Crystal record: Cs3Ni2ZnF9 (P63/mmc)

The starting structure is that of RbZnF3 (P63/mmc), with the Zn on one of its sites replaced by Ni, and Rb replaced by Cs.

VASP relaxed the atoms and the lattice in PBE+U, with PBE PAW potentials (F, Ni_pv, Zn, Cs_sv), a 520 eV cutoff, Gaussian smearing of 0.05 eV, U = 6.2 eV on Ni d and 4×4×2 k-points along the computed cell's own vectors. r2SCAN was run once at that geometry, with no U, from the same starting spins. The spins are collinear and spin–orbit coupling is left out, so no moment has an orbital part. An atom's moment is the part within a sphere round it, so the atoms' moments needn't add up to the cell's. In a test, such moments on V to Ni lay typically 0.2 to 0.4 μB from measured ordered moments. In a test, a search of spin orders like the one below ended with antiparallel spins for three in four known antiferromagnets, and with parallel ones for seven in eight ferromagnets.

Computing times, on virtual CPUs of a shared Intel Xeon server
Method | k-points | Work | Runs | Total CPU time
PBE+U (VASP) | 4×4×2 | 1 cell of 30 atoms, relaxed | 4 | 3.7 h
r2SCAN (VASP) | 4×4×2 | 1 cell of 30 atoms, fixed geometry | 1 | 3.1 h
A total includes any relaxation, mostly from another method's geometry, and further runs for band edges, spin states, other properties or references, whose cells and meshes can differ.

The PBE+U formation energy is against the pure elements, each relaxed by the same method but with no U on Ni. It includes the fitted corrections of Wang et al. (2021) that the Materials Project uses: −0.462 eV for each F and −2.541 eV for each Ni. In a test on known compounds, such values lay typically 0.05 eV per atom from measured enthalpies, and over 0.18 in one case of ten. It doesn't show whether the crystal is stable against other compounds.

Net spin moment of the 30-atom cell: PBE+U gives 8.00 μB, r2SCAN gives 8.00 μB
Formation energy: PBE+U gives −2.667 eV/atom
Volume: PBE+U gives 16.13 Å³ per atom

In PBE+U the state given has parallel spins, and a gap at the computed k-points. Its spins started with sizes of 3 μB on Ni. The crystal was first relaxed from a start with parallel spins, and two other patterns of signs were then tried at that geometry. The first state is the one given. The nearest other had antiparallel spins that cancel, and lay within 1 meV per atom of Ni of it, above or below. So small a difference leaves the true order open. The relaxation kept the symmetry of the atoms and their starting spins. Any distortions of under 0.02 Å were then averaged out.

The crystal is hexagonal (P63/mmc). Its 30-atom cell in extended XYZ format, in Å:
30
Lattice="6.1471 0 0 -3.0735 5.3235 0 0 0 14.7853" pbc="T T T"
F 0 1.783 13.612
F 1.529 4.432 13.612
F -1.529 4.432 13.612
F 4.603 0.892 6.219
F 1.545 0.892 1.173
F 3.074 3.54 6.219
F 1.545 0.892 6.219
F 0 1.783 8.566
F -1.529 4.432 8.566
F 4.603 0.892 1.173
F 3.074 3.54 1.173
F 1.529 4.432 8.566
F -1.299 2.799 11.089
F 3.074 0.274 3.696
F 1.774 2.525 3.696
F 1.299 2.799 11.089
F 0 5.05 11.089
F 4.373 2.525 3.696
Ni 3.074 1.775 2.285
Ni 0 3.549 9.678
Ni 0 3.549 12.5
Ni 3.074 1.775 5.108
Zn 0 0 0
Zn 0 0 7.393
Cs 3.074 1.775 13.372
Cs 0 3.549 5.98
Cs 0 3.549 1.413
Cs 3.074 1.775 8.805
Cs 0 0 3.696
Cs 0 0 11.089

Spin moments in μB, in the same order of atoms:
PBE+U: 0.02 0.02 0.02 0.02 0.02 0.02 0.02 0.02 0.02 0.02 0.02 0.02 0.05 0.05 0.05 0.05 0.05 0.05 1.84 1.84 1.84 1.84 0.02 0.02 0.00 0.00 0.00 0.00 0.00 0.00
r2SCAN: 0.03 0.03 0.03 0.03 0.03 0.03 0.03 0.03 0.03 0.03 0.03 0.03 0.08 0.08 0.08 0.08 0.08 0.08 1.76 1.76 1.76 1.76 0.02 0.02 0.00 0.00 0.00 0.00 0.00 0.00